Relaxed structures: IrSbS

Films of IrSbS with (100) faces were cut to different thicknesses. Each has the bulk's composition, and bare surfaces. Indices refer to the conventional cell of the ordered crystal (Pmn21). The in-plane lattice was held at the bulk's, and all atoms relaxed.

IrSbS (Pmn21), relaxed in LDA (Quantum ESPRESSO):
{"group": "Pmn2_1", "cell": {"a": 3.828, "b": 4.88, "c": 5.993}, "sites": [["Ir", "2a", 0, 0.2761, 0.0001], ["S", "2a", 0, 0.4537, 0.6295], ["Sb", "2a", 0, 0.0378, 0.3782]]}

The (100) surface of IrSbS (Pmn21), 3.8 Å film, relaxed in LDA (Quantum ESPRESSO):
6
Lattice="4.8798 0 0 0 5.9931 0 0 0 14.9189" pbc="T T F"
S 1.864 4.836 6.07
Sb 0.393 1.048 6.438
Ir 1.751 3.059 7.424
Ir 3.128 0.063 7.495
Sb 4.486 4.044 8.481
S 3.016 1.84 8.849

The (100) surface of IrSbS (Pmn21), 5.8 Å film, relaxed in LDA (Quantum ESPRESSO):
9
Lattice="4.8798 0 0 0 5.9931 0 0 0 16.8379" pbc="T T F"
Sb 0.219 0.792 6.495
S 2.155 5.186 6.494
Ir 1.458 3.001 6.77
Ir 3.478 0.011 8.419
S 2.621 2.125 8.419
Sb 4.614 3.74 8.419
Ir 1.458 3.001 10.068
Sb 0.219 0.792 10.343
S 2.155 5.186 10.344

The (100) surface of IrSbS (Pmn21), 7.7 Å film, relaxed in LDA (Quantum ESPRESSO):
12
Lattice="4.8798 0 0 0 5.9931 0 0 0 18.7568" pbc="T T F"
Sb 0.211 0.821 6.419
S 2.155 5.184 6.538
Ir 1.446 3.016 6.841
Ir 3.496 5.98 8.378
S 2.636 2.158 8.474
Sb 4.641 3.724 8.513
Sb 0.239 0.727 10.243
S 2.244 5.155 10.283
Ir 1.384 2.983 10.379
Ir 3.433 0.02 11.916
S 2.725 2.188 12.219
Sb 4.669 3.817 12.338

The (100) surface of IrSbS (Pmn21), 9.6 Å film, relaxed in LDA (Quantum ESPRESSO):
15
Lattice="4.8798 0 0 0 5.9931 0 0 0 20.6757" pbc="T T F"
Sb 0.199 0.829 6.423
S 2.161 5.198 6.531
Ir 1.467 3.022 6.819
Ir 3.51 0.004 8.403
S 2.633 2.144 8.465
Sb 4.655 3.745 8.475
Sb 0.183 0.691 10.338
Ir 1.37 2.953 10.338
S 2.215 5.196 10.338
S 2.633 2.144 12.211
Sb 4.655 3.745 12.201
Ir 3.51 0.004 12.273
Ir 1.467 3.022 13.856
S 2.161 5.198 14.144
Sb 0.199 0.829 14.253
